Trigonal Ta2Ni3Ir from first principles

Ta2Ni3Ir was modelled from TaCo2 (Fd-3m) by replacing 75% of the Co by Ni in an ordered pattern, then replacing Co by Ir.

How was it computed?
Structure relaxed by r2SCAN in our DFT code. Relaxed separately: the hybrid HSE06 (our DFT code), PBEsol (our DFT code) and the machine-learned potential SevenNet-l3i5.

Computing times, on virtual CPUs of a shared AMD EPYC server
Method | k-points | One run
r2SCAN (our DFT code) | 10×10×10 | 57 s on 1 CPU
r2SCAN (VASP) | 10×10×10 | not given
PBEsol (our DFT code) | 10×10×10 | 36 s on 1 CPU
r2SCAN-L (VASP) | 10×10×10 | not given
r2SCAN+rVV10 (our DFT code) | 10×10×10 | 38 s on 1 CPU
HSE06 (our DFT code) | 8×8×8 | 44 s on 6 CPUs
SevenNet-l3i5 | n/a | under 1 s on 1 CPU
One run is the wall time to compute the 6-atom cell from scratch, at fixed geometry with those k-points, plus any analysis of its bands, orbitals and charges, which differs between methods.

The properties listed below are for a state with no moment on Ni. HSE06 tends to make a metal's bands too wide and its moments too large, so a GGA is often nearer to measurement. The density of states is a broadened average over interpolated bands, and can be 20% or more from the value at the Fermi level itself. A review of the runs doubts the density of states, as the average over energy may be far from the value at the Fermi level itself, and can even change the other way.

Where are the atoms?
The crystal is trigonal, R-3m (No. 166, hexagonal axes), with a = 4.738 Å, c = 12.427 Å. Its sites are Ni 9e (0, 1/2, 0); Ir 3b (0, 0, 1/2); Ta 6c (0, 0, 0.1183).

What does the calculation predict?
Formation energy (eV/atom): r2SCAN gives −0.342, HSE06 gives −0.280, PBEsol gives −0.358, SevenNet-l3i5 gives −0.341
Volume per atom (Å³): r2SCAN gives 13.42, HSE06 gives 13.40, PBEsol gives 13.27, SevenNet-l3i5 gives 13.84
Bulk modulus (GPa): HSE06 gives 263, PBEsol gives 271, SevenNet-l3i5 gives 240
Density of states at E_F (states/eV per atom): r2SCAN gives 1.03, HSE06 gives 0.82, PBEsol gives 1.06
Shear modulus (GPa): HSE06 gives 108, PBEsol gives 125, SevenNet-l3i5 gives 69
Debye temperature from elasticity (K): HSE06 gives 376, PBEsol gives 403, SevenNet-l3i5 gives 304
Highest phonon at Γ (cm⁻¹): r2SCAN gives 394, HSE06 gives 402, PBEsol gives 400, SevenNet-l3i5 gives 372

It has no band gap in r2SCAN, and the states at the Fermi level are mainly Ta d and Ni d. It has none in HSE06 either.

What is known of its stability?
At 0 K, r2SCAN finds a vibration that is very soft or unstable, though HSE06 finds no imaginary vibration at the zone centre.